Relaxed structures: W2Al

The outermost plane of Al on both faces of a (11-20) film of W2Al was replaced by Cu, Ge or Pt. The film has 18 atoms in its cell. They relaxed, at the in-plane lattice that an earlier step gave it.

A (11-20) film of W2Al, about 13 Å thick ({110} on the underlying cubic axes), relaxed in PBEsol:
18
Lattice="2.7084 0 0 0 7.6665 0 0 0 24.0707" pbc="T T F"
Al 0 3.833 6.387
W 1.563 1.297 6.586
W 1.145 6.369 6.586
Al 0 0 8.684
W 0.937 2.557 8.718
W 1.771 5.109 8.718
W 1.708 1.276 10.924
Al 0 3.833 10.949
W 1.001 6.39 10.924
Al 0 0 13.121
W 1.001 2.557 13.146
W 1.708 5.109 13.146
W 1.771 1.276 15.352
Al 0 3.833 15.387
W 0.937 6.391 15.352
W 1.145 2.536 17.485
W 1.563 5.13 17.485
Al 0 0 17.683

A (11-20) film of W2Al, about 13 Å thick ({110} on the underlying cubic axes), with Cu for the outermost Al, relaxed in PBEsol:
18
Lattice="2.7084 0 0 0 7.6665 0 0 0 24.2953" pbc="T T F"
W 1.671 1.274 6.704
Cu 0 3.833 6.702
W 1.037 6.392 6.704
Al 0 0 8.83
W 0.97 2.553 8.827
W 1.738 5.113 8.827
W 1.711 1.279 11.044
Al 0 3.833 11.046
W 0.998 6.388 11.044
Al 0 0 13.249
W 0.998 2.555 13.251
W 1.711 5.112 13.251
W 1.738 1.28 15.468
Al 0 3.833 15.465
W 0.97 6.386 15.468
Cu 0 0 17.593
W 1.037 2.559 17.592
W 1.671 5.107 17.592

A (11-20) film of W2Al, about 13 Å thick ({110} on the underlying cubic axes), with Ge for the outermost Al, relaxed in PBEsol:
18
Lattice="2.7084 0 0 0 7.6665 0 0 0 24.2953" pbc="T T F"
Ge 0 3.833 6.443
W 1.504 1.316 6.712
W 1.204 6.35 6.712
Al 0 0 8.78
W 0.885 2.562 8.838
W 1.823 5.105 8.838
W 1.696 1.28 11.032
W 1.013 6.387 11.032
Al 0 3.833 11.087
Al 0 0 13.208
W 1.013 2.553 13.264
W 1.696 5.113 13.264
W 1.823 1.271 15.457
Al 0 3.833 15.515
W 0.885 6.395 15.457
W 1.204 2.517 17.584
W 1.504 5.149 17.584
Ge 0 0 17.853

A (11-20) film of W2Al, about 13 Å thick ({110} on the underlying cubic axes), with Pt for the outermost Al, relaxed in PBEsol:
18
Lattice="2.7084 0 0 0 7.6665 0 0 0 24.2953" pbc="T T F"
Pt 0 3.833 6.648
W 1.654 1.304 6.665
W 1.054 6.362 6.665
Al 0 0 8.789
W 0.998 2.531 8.841
W 1.71 5.136 8.841
W 1.738 1.277 11.045
Al 0 3.833 11.041
W 0.971 6.39 11.045
Al 0 0 13.254
W 0.971 2.557 13.25
W 1.738 5.11 13.25
W 1.71 1.303 15.454
Al 0 3.833 15.507
W 0.998 6.364 15.454
Pt 0 0 17.647
W 1.054 2.529 17.63
W 1.654 5.137 17.63
